Crystal record: VSi2O6 (C2/c)

The starting structure is a calculated one from the Alexandria database (agm003274711).

How was it computed?
r2SCAN: meta-GGA DFT (our DFT code), gave the structure
HSE06: hybrid DFT (our DFT code), at the r2SCAN geometry

Computing times, on virtual CPUs of a shared Intel Xeon server
Method | k-points | One run
r2SCAN (our DFT code) | 5×5×7 | 86 s on 4 CPUs
r2SCAN (VASP) | 5×5×7 | not given
r2SCAN+rVV10 (our DFT code) | 5×5×7 | 2.2 min on 2 CPUs
HSE06 (our DFT code) | 5×5×7 | 2 min on 12 CPUs
HSE12s (our DFT code) | 3×3×4 | 3.8 min on 2 CPUs
One run is the wall time to compute the 18-atom cell from scratch, at fixed geometry with those k-points, plus any analysis of its bands, orbitals and charges, which differs between methods.

Bulk VSi2O6 was computed with parallel spins. At its relaxed geometry under PBEsol, one antiparallel start ends about 90 meV per magnetic atom higher, and no other order was tried.

What does the calculation predict?
Property | r2SCAN | HSE06
Band gap (eV) | 0.53 | 2.63
Formation energy (eV/atom) | −2.820 | n/a
Spin moment per atom (μB) | 0.11 | 0.11
Volume per atom (Å³) | 11.36 | n/a

In r2SCAN the valence edge is mainly V d and O p; the conduction edge is mainly V d. The hybrid HSE12s in our DFT code disagrees on the band gap, giving 3.42 eV. PBEsol+DMFT in the program w2dynamics has no result, as its self-consistent loop didn't settle.

What is known of its stability?
At 0 K, PBEsol in our DFT code finds no imaginary vibration at the zone centre.

Where are the atoms?
The crystal is monoclinic (C2/c). Its primitive cell in POSCAR format:
VSi2O6
1.0
4.7328 -4.3391 -0.0094
4.7328 4.3391 -0.0094
-1.8063 0 4.983
O Si V
12 4 2
Direct
0.0447 0.1845 0.6352
0.9553 0.8155 0.3648
0.8155 0.9553 0.8648
0.1845 0.0447 0.1352
0.8959 0.3775 0.2225
0.1041 0.6225 0.7775
0.6225 0.1041 0.2775
0.3775 0.8959 0.7225
0.6485 0.6329 0.9553
0.3515 0.3671 0.0447
0.3671 0.3515 0.5447
0.6329 0.6485 0.4553
0.785 0.6153 0.2483
0.215 0.3847 0.7517
0.3847 0.215 0.2517
0.6153 0.785 0.7483
0.8978 0.1022 0.25
0.1022 0.8978 0.75